Relaxed structures: AgSbS2

Films of AgSbS2 with (001) faces were cut to different thicknesses. Each has the bulk's composition, and bare surfaces. Indices refer to the conventional cell of the ordered crystal (P2/c). The in-plane lattice was held at the bulk's, and all atoms relaxed.

AgSbS2 (P2/c), relaxed in PBEsol (VASP):
{"group": "P2/c", "cell": {"a": 5.408, "b": 5.68, "c": 12.013, "beta": 115.65}, "sites": [["Ag", "4g", 0.126, 0.2256, 0.6269], ["S", "4g", 0.1505, 0.2309, 0.1246], ["S", "4g", 0.3652, 0.311, 0.8695], ["Sb", "4g", 0.3817, 0.2518, 0.3783]]}

AgSbS2 (P2/c), relaxed in r2SCAN (VASP):
{"group": "P2/c", "cell": {"a": 5.615, "b": 5.809, "c": 12.157, "beta": 116.05}, "sites": [["Ag", "4g", 0.1278, 0.2215, 0.6274], ["S", "4g", 0.1717, 0.234, 0.1247], ["S", "4g", 0.3617, 0.3164, 0.8701], ["Sb", "4g", 0.3903, 0.2614, 0.3779]]}

The (001) surface of AgSbS2 (P2/c), 5.4 Å film, relaxed in HSE06 (VASP):
8
Lattice="5.6433 0 0 0 5.7882 0 0 0 15.7784" pbc="T T F"
S 5.571 3.906 6.352
Sb 0.029 1.551 6.532
S 2.604 1.299 6.769
Ag 2.964 4.508 6.882
Ag 5.167 4.508 8.896
S 5.527 1.299 9.01
Sb 2.458 1.551 9.246
S 2.56 3.906 9.426

The (001) surface of AgSbS2 (P2/c), 5.4 Å film, relaxed in PBEsol (VASP):
8
Lattice="5.4082 0 0 0 5.6803 0 0 0 15.7784" pbc="T T F"
S 5.32 3.861 6.335
Sb 5.296 1.48 6.53
S 2.546 1.266 6.734
Ag 2.745 4.446 6.954
Ag 5.047 4.446 8.825
S 5.246 1.266 9.044
Sb 2.496 1.48 9.249
S 2.472 3.861 9.443

The (001) surface of AgSbS2 (P2/c), 5.4 Å film, relaxed in r2SCAN (VASP):
8
Lattice="5.6204 0 0 0 5.8084 0 0 0 15.7784" pbc="T T F"
S 5.557 3.917 6.343
Sb 0.015 1.553 6.511
S 2.609 1.291 6.768
Ag 2.949 4.541 6.922
Ag 5.148 4.541 8.856
S 5.489 1.291 9.01
Sb 2.462 1.553 9.267
S 2.541 3.917 9.435

The (001) surface of AgSbS2 (P2/c), 10.8 Å film, relaxed in HSE06 (VASP):
16
Lattice="5.6433 0 0 0 5.7882 0 0 0 21.1944" pbc="T T F"
S 4.872 3.974 5.944
Sb 4.982 1.605 6.197
S 1.833 1.38 6.545
Ag 2.563 4.666 6.72
Ag 5.443 4.652 8.337
S 4.667 1.35 8.66
Sb 2.188 1.563 9.069
S 2.065 3.969 9.224
S 3.133 1.819 11.97
Sb 3.009 4.225 12.125
S 0.53 4.438 12.534
Ag 5.398 1.136 12.858
Ag 2.635 1.123 14.474
S 3.365 4.408 14.649
Sb 0.216 4.183 14.997
S 0.325 1.814 15.251

The (001) surface of AgSbS2 (P2/c), 10.8 Å film, relaxed in PBEsol (VASP):
16
Lattice="5.4082 0 0 0 5.6803 0 0 0 21.1944" pbc="T T F"
S 4.476 3.823 5.882
Sb 4.556 1.424 6.197
S 1.699 1.249 6.678
Ag 2.373 4.486 6.988
Ag 5.084 4.489 8.197
S 4.425 1.244 8.693
Sb 1.947 1.377 9.244
S 1.746 3.826 9.36
S 3.235 1.854 11.835
Sb 3.034 4.303 11.951
S 0.556 4.436 12.502
Ag 5.305 1.191 12.997
Ag 2.608 1.194 14.206
S 3.282 4.431 14.516
Sb 0.425 4.256 14.997
S 0.505 1.857 15.312

The (001) surface of AgSbS2 (P2/c), 10.8 Å film, relaxed in r2SCAN (VASP):
16
Lattice="5.6204 0 0 0 5.8084 0 0 0 21.1944" pbc="T T F"
S 4.742 3.917 5.952
Sb 4.865 1.538 6.204
S 1.744 1.31 6.61
Ag 2.492 4.636 6.836
Ag 5.322 4.617 8.32
S 4.569 1.285 8.688
Sb 2.094 1.501 9.16
S 1.926 3.923 9.27
S 3.25 1.885 11.924
Sb 3.083 4.308 12.034
S 0.607 4.523 12.506
Ag 5.475 1.191 12.875
Ag 2.685 1.173 14.358
S 3.432 4.499 14.585
Sb 0.312 4.27 14.991
S 0.434 1.891 15.242

The (001) surface of AgSbS2 (P2/c), 16.2 Å film, relaxed in HSE06 (VASP):
24
Lattice="5.6433 0 0 0 5.7882 0 0 0 26.6104" pbc="T T F"
Sb 5.319 1.685 6.404
S 5.284 4.059 6.364
S 2.166 1.419 6.514
Ag 2.815 4.696 6.61
S 4.993 1.344 8.884
Ag 5.473 4.511 9.024
Sb 2.479 1.506 9.078
S 2.415 3.939 9.211
S 5.06 4.336 11.837
Sb 2.629 4.132 11.933
S 2.562 1.704 11.955
Ag 5.606 1.085 12.06
Ag 2.302 1.085 14.55
S 5.346 1.704 14.656
Sb 5.279 4.132 14.677
S 2.848 4.336 14.774
S 5.493 3.939 17.4
Sb 5.429 1.506 17.532
Ag 2.435 4.511 17.586
S 2.915 1.344 17.726
Ag 5.092 4.696 20
S 0.099 1.419 20.097
Sb 2.589 1.685 20.207
S 2.624 4.059 20.246

The (001) surface of AgSbS2 (P2/c), 16.2 Å film, relaxed in PBEsol (VASP):
24
Lattice="5.4082 0 0 0 5.6803 0 0 0 26.6104" pbc="T T F"
S 5.245 3.987 6.505
S 2.326 1.333 6.602
Sb 5.212 1.587 6.578
Ag 2.762 4.537 6.749
Ag 5.231 4.407 9.109
S 5.042 1.296 9.162
Sb 2.454 1.382 9.232
S 2.421 3.857 9.254
Sb 2.488 4.171 11.943
S 5.021 4.318 11.892
Ag 5.273 1.214 11.975
S 2.473 1.685 12.017
Ag 2.305 1.214 14.636
S 5.106 1.685 14.593
Sb 5.09 4.171 14.668
S 2.557 4.318 14.719
S 2.537 1.296 17.449
Sb 5.124 1.382 17.379
S 5.157 3.857 17.356
Ag 2.348 4.407 17.501
Ag 4.817 4.537 19.861
S 5.253 1.333 20.009
Sb 2.366 1.587 20.032
S 2.333 3.987 20.105

The (001) surface of AgSbS2 (P2/c), 16.2 Å film, relaxed in r2SCAN (VASP):
24
Lattice="5.6204 0 0 0 5.8084 0 0 0 26.6104" pbc="T T F"
S 5.309 4.063 6.436
Sb 5.337 1.68 6.465
S 2.209 1.389 6.557
Ag 2.848 4.708 6.711
S 5.028 1.332 8.995
Ag 5.436 4.518 9.078
Sb 2.492 1.476 9.155
S 2.407 3.925 9.232
S 5.048 4.39 11.823
Sb 2.598 4.175 11.944
Ag 5.538 1.153 11.985
S 2.541 1.728 12.007
Ag 2.338 1.153 14.625
S 5.335 1.728 14.603
Sb 5.278 4.175 14.667
S 2.828 4.39 14.787
S 5.468 3.925 17.378
Sb 5.383 1.476 17.456
Ag 2.44 4.518 17.532
S 2.848 1.332 17.616
Ag 5.028 4.708 19.899
S 0.046 1.389 20.053
Sb 2.539 1.68 20.145
S 2.567 4.063 20.174
